Computed properties of K2CdCl4 (C2/m)

The starting structure is a calculated one from the Alexandria database (agm003440854).

How was it computed?
Structure relaxed by HSE06 in our DFT code. Relaxed separately: r2SCAN (our DFT code), the machine-learned potential MACE-MPA-0 and r2SCAN+D3(BJ) (our DFT code).

Computing times, on virtual CPUs of a shared AMD EPYC server
Method | k-points | One run
HSE06 (our DFT code) | 6×6×6 | 52 s on 4 CPUs
r2SCAN (our DFT code) | 6×6×6 | 65 s on 1 CPU
r2SCAN+D3(BJ) (our DFT code) | 6×6×6 | 31 s on 1 CPU
r2SCAN-L (VASP) | 6×6×6 | not given
HISS (our DFT code) | 3×3×3 | 44 s on 1 CPU
MACE-MPA-0 | n/a | under 1 s on 1 CPU
One run is the wall time to compute the 7-atom cell from scratch, at fixed geometry with those k-points, plus any analysis of its bands, orbitals and charges, which differs between methods.

Where are the atoms?
Monoclinic, C2/m (No. 12), with a = 13.655 Å, b = 4.058 Å, c = 8.274 Å, β = 119.6°
Cl 4i (0.0452, 0, 0.337), 4i (0.6512, 0, 0.075)
K 4i (0.3490, 0, 0.314)
Cd 2a (0, 0, 0)

K has 7 Cl at 3.17 to 3.29 Å; Cd has 6 Cl at 2.54 to 2.74 Å.

What does the calculation predict?
Property | Method and value
Band gap (eV) | HSE06 gives 4.96, r2SCAN gives 4.30, r2SCAN+D3(BJ) gives 4.35
Formation energy (eV/atom) | HSE06 gives −1.726, r2SCAN gives −1.878, MACE-MPA-0 gives −1.694, r2SCAN+D3(BJ) gives −1.938
Volume per atom (Å³) | HSE06 gives 28.48, r2SCAN gives 27.30, MACE-MPA-0 gives 28.79, r2SCAN+D3(BJ) gives 26.30
Bulk modulus (GPa) | MACE-MPA-0 gives 14
Harmonic-mean electron mass (m_e) | r2SCAN gives 0.462, r2SCAN+D3(BJ) gives 0.458
Shear modulus (GPa) | MACE-MPA-0 gives 7
Debye temperature from elasticity (K) | MACE-MPA-0 gives 176
Highest TO phonon at Γ (cm⁻¹) | MACE-MPA-0 gives 224

In HSE06 the gap is indirect.

What is known of its stability?
At 0 K, PBEsol in our DFT code finds no imaginary vibration at the zone centre.